Relaxed structures: ZrCoZn5

In ZrCoZn5, every Co atom was replaced by Fe, Ru or Ir. Each began in the structure of ZrCoZn5, and the atoms and the lattice relaxed within its symmetry.

ZrFeZn5 (P4/mmm), spin-polarized, relaxed in PBEsol (VASP):
{"group": "P4/mmm", "cell": {"a": 4.148, "c": 6.36}, "sites": [["Fe", "1b", 0, 0, 0.5], ["Zn", "1c", 0.5, 0.5, 0], ["Zn", "4i", 0, 0.5, 0.2959], ["Zr", "1a", 0, 0, 0]]}

ZrRuZn5 (P4/mmm), relaxed in PBEsol (VASP):
{"group": "P4/mmm", "cell": {"a": 4.361, "c": 6.022}, "sites": [["Ru", "1b", 0, 0, 0.5], ["Zn", "1c", 0.5, 0.5, 0], ["Zn", "4i", 0, 0.5, 0.2892], ["Zr", "1a", 0, 0, 0]]}

ZrIrZn5 (P4/mmm), relaxed in PBEsol (VASP):
{"group": "P4/mmm", "cell": {"a": 4.383, "c": 5.963}, "sites": [["Ir", "1b", 0, 0, 0.5], ["Zn", "1c", 0.5, 0.5, 0], ["Zn", "4i", 0, 0.5, 0.2854], ["Zr", "1a", 0, 0, 0]]}
